Relaxed structures: HfZrNb2O8

A uniaxial stress strained HfZrNb2O8 along [010]. Positive strain is tensile. Indices refer to the conventional cell of the ordered crystal (P2/m). On the hexagonal axes of the simpler crystal in which Zr and Hf aren't told apart, [010] is of the type <11-20>. The atoms and the rest of the lattice relaxed, so that the only stress is the imposed one.

HfZrNb2O8 (P2/m), -1.5% uniaxial strain along [010], relaxed in PBE (VASP):
{"group": "P2/m", "cell": {"a": 6.208, "b": 3.515, "c": 6.228, "beta": 109.07}, "sites": [["Hf", "1g", 0.5, 0, 0.5], ["Nb", "1a", 0, 0, 0], ["Nb", "1e", 0.5, 0.5, 0], ["O", "2m", 0.1266, 0, 0.3701], ["O", "2m", 0.3726, 0, 0.1225], ["O", "2n", 0.1293, 0.5, 0.8804], ["O", "2n", 0.3774, 0.5, 0.6297], ["Zr", "1f", 0, 0.5, 0.5]]}

HfZrNb2O8 (P2/m), +1.5% uniaxial strain along [010], relaxed in PBE (VASP):
{"group": "P2/m", "cell": {"a": 6.151, "b": 3.622, "c": 6.165, "beta": 109.81}, "sites": [["Hf", "1g", 0.5, 0, 0.5], ["Nb", "1a", 0, 0, 0], ["Nb", "1e", 0.5, 0.5, 0], ["O", "2m", 0.1249, 0, 0.3721], ["O", "2m", 0.3758, 0, 0.1204], ["O", "2n", 0.1267, 0.5, 0.884], ["O", "2n", 0.3792, 0.5, 0.6278], ["Zr", "1f", 0, 0.5, 0.5]]}

HfZrNb2O8 (P2/m), +3% uniaxial strain along [010], relaxed in PBE (VASP):
{"group": "P2/m", "cell": {"a": 6.126, "b": 3.675, "c": 6.144, "beta": 110.26}, "sites": [["Hf", "1g", 0.5, 0, 0.5], ["Nb", "1a", 0, 0, 0], ["Nb", "1e", 0.5, 0.5, 0], ["O", "2m", 0.1239, 0, 0.373], ["O", "2m", 0.3771, 0, 0.1198], ["O", "2n", 0.1258, 0.5, 0.885], ["O", "2n", 0.3803, 0.5, 0.627], ["Zr", "1f", 0, 0.5, 0.5]]}

HfZrNb2O8 (P2/m), +3% uniaxial strain along [010], other dimensions held, relaxed in PBE (VASP):
{"group": "P2/m", "cell": {"a": 6.179, "b": 3.675, "c": 6.194, "beta": 109.42}, "sites": [["Hf", "1g", 0.5, 0, 0.5], ["Nb", "1a", 0, 0, 0], ["Nb", "1e", 0.5, 0.5, 0], ["O", "2m", 0.1251, 0, 0.3723], ["O", "2m", 0.3764, 0, 0.1206], ["O", "2n", 0.1265, 0.5, 0.884], ["O", "2n", 0.3791, 0.5, 0.6277], ["Zr", "1f", 0, 0.5, 0.5]]}
